HfGeSi2O8 (P2)

HfGeSi2O8 was built from HfTiSi2O8 (P2; itself made from TiO2 by substitution) by replacing Ti by Sn, then replacing Sn by Ge.

VASP relaxed the cell in r2SCAN, with PBE PAW potentials (O, Si, Ge_d, Hf_pv), a 520 eV cutoff, Gaussian smearing of 0.1 eV. That geometry also served for the hybrid HSE06@PBE (GPAW). A copy was also relaxed with PBE (VASP) and the machine-learned potential SevenNet-l3i5.

Computing times, on virtual CPUs of a shared server
Method | k-points | One run
r2SCAN (VASP) | 7×6×7 | not given
r2SCAN (GPAW) | 7×6×7 | 8.7 min on 8 CPUs
PBE (VASP) | 7×6×7 | not given
LAK (VASP) | 7×6×7 | not given
HSE06@PBE (GPAW) | 4×4×4 | 5.7 min on 8 CPUs
SevenNet-l3i5 | n/a | under 1 s on 1 CPU
One run is the wall time to compute the 12-atom cell from scratch, at fixed geometry with those k-points, plus any analysis of its bands, orbitals and charges, which differs between methods.

The crystal is monoclinic (P2). Its primitive cell in extended XYZ format, in Å:
12
Lattice="-2.4442 4.5651 0 0 0 5.2158 5.1872 -0.0587 0" pbc="T T T"
O 4.257 0.868 1.268
O 1.606 0.814 0.107
O -1.514 3.638 1.268
O 1.137 3.693 0.107
O 3.135 3.277 3.959
O 0.383 3.27 2.499
O -0.392 1.229 3.959
O 2.36 1.236 2.499
Si 0 0 0.04
Si 2.594 -0.029 1.295
Ge -1.222 2.283 2.53
Hf 1.371 2.253 3.941

Hf has 6 O at 2.01 to 2.04 Å; Si has 6 O at 1.76 to 1.89 Å; Ge has 6 O at 1.87 to 1.96 Å.

Property | r2SCAN | HSE06@PBE | PBE | SevenNet-l3i5
Band gap (eV) | 4.47 | 5.60 | 3.40 | n/a
Formation energy (eV/atom) | −2.722 | n/a | −2.457 | −2.441
Volume per atom (Å³) | 10.23 | n/a | 10.59 | 10.56
Bulk modulus (GPa) | n/a | n/a | n/a | 184
Harmonic-mean electron mass (m_e) | 0.542 | n/a | 0.511 | n/a

In r2SCAN the gap is nearly direct; the valence edge is mainly O p.

At 0 K, SevenNet-l3i5 finds no imaginary vibration at the zone centre.